Crystal record: TaNbN (P21/m)

The starting structure is that of Ta2N (P-3m1), with 1/2 of the Ta replaced by Nb in one ordered arrangement.

Structure relaxed by r2SCAN in the program VASP. Relaxed separately: the machine-learned potential PET-OMAD-S.

Computing times, on virtual CPUs of a shared Intel Xeon server
Method | k-points | One run
r2SCAN (VASP) | 7×11×7 | not given
r2SCAN (GPAW) | 7×11×7 | 5.9 min on 8 CPUs
TM (VASP) | 7×11×7 | not given
PET-OMAD-S | n/a | under 1 s on 1 CPU
One run is the wall time to compute the 6-atom cell from scratch, at fixed geometry with those k-points, plus any analysis of its bands, orbitals and charges, which differs between methods.

The density of states is a broadened average over interpolated bands, and can be 20% or more from the value at the Fermi level itself.

Formation energy (eV/atom): r2SCAN gives −0.948, PET-OMAD-S gives −0.970
Volume per atom (Å³): r2SCAN gives 13.55, PET-OMAD-S gives 13.24
Bulk modulus (GPa): PET-OMAD-S gives 245
Density of states at E_F (states/eV per atom): r2SCAN gives 0.41

It has no band gap in r2SCAN, and the states at the Fermi level are mainly Nb d and Ta d.

At 0 K, PET-OMAD-S finds no imaginary vibration in a supercell of 48 atoms.

The crystal is monoclinic (P21/m). Its primitive cell in extended XYZ format, in Å:
6
Lattice="4.8494 0 0.0055 0 3.1043 0 0.006 0 5.4017" pbc="T T T"
N 4.848 2.328 3.986
N 0.007 0.776 1.421
Nb 1.191 0.776 4.958
Nb 3.664 2.328 0.449
Ta 3.597 0.776 3.163
Ta 1.258 2.328 2.244